Relaxed structures: Pt3Se2Te4

One point defect at a time was put into Pt3Se2Te4: Se vacancy (site 2 of 2); Te vacancy (site 3 of 4); Pt vacancy (next to 1 Se and 5 Te). The perfect cell has 27 atoms. Its lattice was held, and the atoms relaxed.

Pt3Se2Te4 (Cm), relaxed in r2SCAN:
{"group": "Cm", "cell": {"a": 12.95, "b": 3.95, "c": 8.837, "beta": 97.73}, "sites": [["Pt", "2a", 0.1697, 0.5, 0.3312], ["Pt", "2a", 0.3272, 0, 0.667], ["Pt", "2a", 0.4982, 0.5, 0.0071], ["Se", "2a", 0.0385, 0, 0.3012], ["Se", "2a", 0.1969, 0.5, 0.6246], ["Te", "2a", 0.1389, 0.5, 0.0272], ["Te", "2a", 0.3085, 0, 0.3618], ["Te", "2a", 0.3555, 0, 0.9771], ["Te", "2a", 0.4664, 0.5, 0.7028]]}

A neutral Se vacancy (site 2 of 2) in Pt3Se2Te4 (Cm), 27-atom cell, relaxed in r2SCAN:
26
Lattice="6.4738 -5.9254 -0.1287 -6.4738 -5.9254 0.1287 1.0139 0 -8.7782" pbc="T T T"
Te 2.914 -5.925 -8.649
Te 2.87 -9.869 -8.539
Te 2.87 -1.981 -8.539
Te 1.008 -7.737 -6.227
Te 1.008 -4.114 -6.227
Te -5.256 -5.925 -6.024
Pt 2.828 -9.792 -5.878
Pt 2.905 -5.925 -5.921
Pt 2.828 -2.059 -5.878
Se 4.51 -7.921 -5.567
Se 4.51 -3.93 -5.567
Te 2.885 -5.925 -3.237
Te -3.593 -7.864 -3.129
Te -3.593 -3.986 -3.129
Pt 4.637 -7.908 -3.012
Pt 4.637 -3.942 -3.012
Pt -1.872 -5.925 -2.782
Se 6.333 -5.925 -2.781
Se -0.216 -7.857 -2.657
Se -0.216 -3.994 -2.657
Te -1.725 -9.879 -0.233
Te -1.725 -1.971 -0.233
Pt 0.06 -7.886 -0.089
Pt 0.06 -3.964 -0.089
Te -1.724 -5.925 -0.013
Pt -6.405 -5.925 0.07

A neutral Se vacancy (site 2 of 2) in Pt3Se2Te4 (Cm), 27-atom cell, relaxed in PBE:
26
Lattice="6.3595 -5.9943 0.0066 -6.3595 -5.9943 -0.0066 0.8131 0 -8.7495" pbc="T T T"
Te 2.71 -5.994 -8.606
Te 2.66 -9.982 -8.484
Te 2.66 -2.007 -8.484
Te 0.822 -7.819 -6.178
Te 0.822 -4.17 -6.178
Te -5.321 -5.994 -6.093
Pt 2.734 -5.994 -5.861
Pt 2.644 -9.9 -5.81
Pt 2.644 -2.088 -5.81
Se 4.329 -8.016 -5.499
Se 4.329 -3.973 -5.499
Te -3.612 -7.946 -3.182
Te 2.76 -5.994 -3.153
Te -3.612 -4.042 -3.182
Pt -1.847 -9.979 -2.933
Pt -1.847 -2.01 -2.933
Pt -1.882 -5.994 -2.81
Se -0.231 -7.944 -2.672
Se 6.212 -5.994 -2.663
Se -0.231 -4.044 -2.672
Te -1.731 -9.998 -0.264
Te -1.731 -1.991 -0.264
Pt 0.057 -7.98 -0.092
Pt -6.294 -5.994 -0.06
Pt 0.057 -4.009 -0.092
Te -1.728 -5.994 -0.023

A neutral Te vacancy (site 3 of 4) in Pt3Se2Te4 (Cm), 27-atom cell, relaxed in r2SCAN:
26
Lattice="6.4738 -5.9254 -0.1287 -6.4738 -5.9254 0.1287 1.0139 0 -8.7782" pbc="T T T"
Te 2.852 -9.922 -8.569
Te 2.838 -5.925 -8.577
Te 2.852 -1.929 -8.569
Te 1.175 -7.972 -6.179
Te 1.175 -3.878 -6.179
Pt 2.872 -5.925 -5.855
Pt -3.478 -7.906 -5.799
Pt -3.478 -3.945 -5.799
Se 4.578 -7.784 -5.504
Se -1.961 -5.925 -5.465
Se 4.578 -4.067 -5.504
Te -3.634 -7.874 -3.166
Te 2.778 -5.925 -3.179
Te -3.634 -3.977 -3.166
Pt 4.568 -7.886 -2.974
Pt 4.568 -3.965 -2.974
Pt -1.859 -5.925 -2.882
Se 6.204 -5.925 -2.887
Se -0.214 -7.921 -2.629
Se -0.214 -3.93 -2.629
Te -1.708 -9.925 -0.181
Te -1.775 -5.925 -0.217
Te -1.708 -1.926 -0.181
Pt 0.033 -7.912 -0.059
Pt 0.033 -3.939 -0.059
Pt -6.377 -5.925 -0.015

A neutral Te vacancy (site 3 of 4) in Pt3Se2Te4 (Cm), 27-atom cell, relaxed in PBE:
26
Lattice="6.3595 -5.9943 0.0066 -6.3595 -5.9943 -0.0066 0.8131 0 -8.7495" pbc="T T T"
Te 2.638 -10.045 -8.51
Te 2.63 -5.994 -8.527
Te 2.638 -1.944 -8.51
Te 0.993 -8.064 -6.118
Te 0.993 -3.925 -6.118
Pt -3.539 -8.001 -5.862
Pt -3.539 -3.988 -5.862
Pt 2.696 -5.994 -5.789
Se -2.034 -5.994 -5.53
Se 4.392 -7.883 -5.434
Se 4.392 -4.105 -5.434
Te -3.649 -7.968 -3.211
Te -3.649 -4.02 -3.211
Te 2.641 -5.994 -3.093
Pt 4.44 -7.978 -2.886
Pt -1.87 -5.994 -2.923
Pt 4.44 -4.011 -2.886
Se 6.07 -5.994 -2.769
Se -0.223 -8.008 -2.64
Se -0.223 -3.981 -2.64
Te -1.719 -10.039 -0.212
Pt -6.278 -5.994 -0.159
Te -1.775 -5.994 -0.239
Te -1.719 -1.95 -0.212
Pt 0.028 -8.006 -0.052
Pt 0.028 -3.983 -0.052

A neutral Pt vacancy (next to 1 Se and 5 Te) in Pt3Se2Te4 (Cm), 27-atom cell, relaxed in r2SCAN:
26
Lattice="6.4738 -5.9254 -0.1287 -6.4738 -5.9254 0.1287 1.0139 0 -8.7782" pbc="T T T"
Te 3.122 -9.757 -8.615
Te 2.814 -5.925 -8.617
Te 3.122 -2.094 -8.615
Te -5.145 -5.925 -6.371
Te 1.189 -7.938 -6.18
Te 1.189 -3.913 -6.18
Pt 2.917 -5.925 -5.896
Pt -3.442 -7.927 -5.807
Pt -3.442 -3.923 -5.807
Se 4.589 -7.86 -5.496
Se 4.589 -3.991 -5.496
Se -1.829 -5.925 -5.41
Te -3.68 -7.847 -3.164
Te 2.772 -5.925 -3.232
Te -3.68 -4.004 -3.164
Pt 4.496 -7.914 -2.955
Pt 4.496 -3.937 -2.955
Pt -1.866 -5.925 -2.851
Se -0.236 -7.932 -2.609
Se 6.093 -5.925 -2.605
Se -0.236 -3.919 -2.609
Te -1.999 -9.776 -0.173
Te -1.734 -5.925 -0.192
Te -1.999 -2.075 -0.173
Pt 0.023 -7.936 -0.055
Pt 0.023 -3.915 -0.055

A neutral Pt vacancy (next to 1 Se and 5 Te) in Pt3Se2Te4 (Cm), 27-atom cell, relaxed in PBE:
26
Lattice="6.3595 -5.9943 0.0066 -6.3595 -5.9943 -0.0066 0.8131 0 -8.7495" pbc="T T T"
Te 2.608 -5.994 -8.554
Te 2.867 -9.872 -8.539
Te 2.867 -2.117 -8.539
Te -5.259 -5.994 -6.385
Te 0.975 -8.019 -6.113
Te 0.975 -3.97 -6.113
Pt -3.543 -8.017 -5.854
Pt -3.543 -3.972 -5.854
Pt 2.725 -5.994 -5.827
Se 4.395 -7.962 -5.45
Se -1.918 -5.994 -5.483
Se 4.395 -4.027 -5.45
Te -3.681 -7.95 -3.189
Te -3.681 -4.039 -3.189
Te 2.657 -5.994 -3.143
Pt 4.403 -8.003 -2.888
Pt -1.865 -5.994 -2.903
Pt 4.403 -3.986 -2.888
Se -0.223 -8.016 -2.642
Se -0.223 -3.973 -2.642
Se 5.995 -5.994 -2.517
Te -1.951 -9.905 -0.223
Te -1.734 -5.994 -0.228
Te -1.951 -2.084 -0.223
Pt 0.023 -8.027 -0.051
Pt 0.023 -3.962 -0.051
